Relaxed structures: SnWO5

In SnWO5, every Sn atom was replaced by V or Ge. Each began in the structure of SnWO5, and the atoms and the lattice relaxed within its symmetry.

GeWO5 (I4mm), held on the lattice of SnWO5, relaxed in PBEsol:
{"group": "I4mm", "cell": {"a": 5.288, "c": 9.306}, "sites": [["Ge", "2a", 0, 0, 0.2048], ["O", "2a", 0, 0, 0.9955], ["O", "8c", 0.2488, 0.2488, 0.7503], ["W", "2a", 0, 0, 0.7983]]}
